Crystal record: TiMoS5 (Amm2)

TiMoS5 was derived from TiMoO5 (Pm; itself made from Ta2O5 by substitution) by replacing O by S.

Method
LDA: plane-wave DFT (VASP), gave the structure
PET-MAD-S 1.6: machine-learned potential, relaxed for itself

Computing times, on virtual CPUs of a shared server
Method | k-points | One run
LDA (VASP) | 9×9×9 | 2.5 min on 4 CPUs
r2SCAN (VASP) | 9×9×9 | 4.4 min on 8 CPUs
PET-MAD-S 1.6 | n/a | under 1 s on 1 CPU
One run is the wall time to compute the 7-atom cell from scratch, at fixed geometry with those k-points, plus any analysis of its bands, orbitals and charges, which differs between methods.

A machine-learned potential finds that this structure, once disturbed, distorts and gains at least 88 meV per atom. The density of states is a broadened average over interpolated bands, and can be 20% or more from the value at the Fermi level itself. The formation energy's elemental references include the S8 molecule.

Structure
The crystal is orthorhombic (Amm2). Its primitive cell in JSON:
{"lattice_angstrom": [[4.5441, 0.0, -0.0357], [0.0, 4.5743, 0.0], [-2.2119, 0.0, 7.6855]], "species": ["S", "S", "S", "S", "S", "Ti", "Mo"], "fractional": [[0.6509, 0.5, 0.8018], [0.3524, 0.5, 0.2048], [0.1916, 0.0, 0.8832], [0.8083, 0.0, 0.1167], [0.5006, 0.0, 0.5011], [0.3509, 0.0, 0.2018], [0.6453, 0.0, 0.7907]]}

Properties
Property | Method and value
Formation energy (eV/atom) | LDA gives −0.591
Volume per atom (Å³) | LDA gives 22.77, PET-MAD-S 1.6 gives 24.02
Density of states at E_F (states/eV per atom) | LDA gives 0.73

It has no band gap in LDA, and the states at the Fermi level are mainly S p and Mo d. Local-orbital PBE in the program CP2K has no result, as its relaxation didn't settle in 14 steps.

Stability
At 0 K, PET-MAD-S 1.6 finds it unstable, with imaginary vibration at the zone centre (down to 143i cm⁻¹).